Relaxed structures: DyIrSi3

In DyIrSi3, every Ir atom was replaced by Co, Ru or Pt. Each began in the structure of DyIrSi3, and the atoms and the lattice relaxed within its symmetry.

DyCoSi3 (I4mm), spin-polarized, relaxed in r2SCAN (VASP):
{"group": "I4mm", "cell": {"a": 4.016, "c": 9.552}, "sites": [["Co", "2a", 0, 0, 0.6569], ["Dy", "2a", 0, 0, 0.002], ["Si", "2a", 0, 0, 0.4265], ["Si", "4b", 0, 0.5, 0.2594]]}

DyRuSi3 (I4mm), spin-polarized, relaxed in r2SCAN (VASP):
{"group": "I4mm", "cell": {"a": 4.132, "c": 9.921}, "sites": [["Dy", "2a", 0, 0, 0.9983], ["Ru", "2a", 0, 0, 0.6552], ["Si", "2a", 0, 0, 0.4217], ["Si", "4b", 0, 0.5, 0.2645]]}

DyPtSi3 (I4mm), spin-polarized, relaxed in r2SCAN (VASP):
{"group": "I4mm", "cell": {"a": 4.241, "c": 9.68}, "sites": [["Dy", "2a", 0, 0, 0.0042], ["Pt", "2a", 0, 0, 0.6528], ["Si", "2a", 0, 0, 0.4082], ["Si", "4b", 0, 0.5, 0.2695]]}

DyCoSi3 (I4mm), held on the lattice of DyIrSi3, spin-polarized, relaxed in PBEsol (our DFT code):
{"group": "I4mm", "cell": {"a": 4.137, "c": 9.798}, "sites": [["Co", "2a", 0, 0, 0.6596], ["Dy", "2a", 0, 0, 0.9993], ["Si", "2a", 0, 0, 0.4295], ["Si", "4b", 0, 0.5, 0.2579]]}

DyCoSi3 (I4mm), held on the lattice of DyIrSi3, spin-polarized, relaxed in r2SCAN (VASP):
{"group": "I4mm", "cell": {"a": 4.167, "c": 9.829}, "sites": [["Co", "2a", 0, 0, 0.66], ["Dy", "2a", 0, 0, 0.9986], ["Si", "2a", 0, 0, 0.4292], ["Si", "4b", 0, 0.5, 0.2583]]}
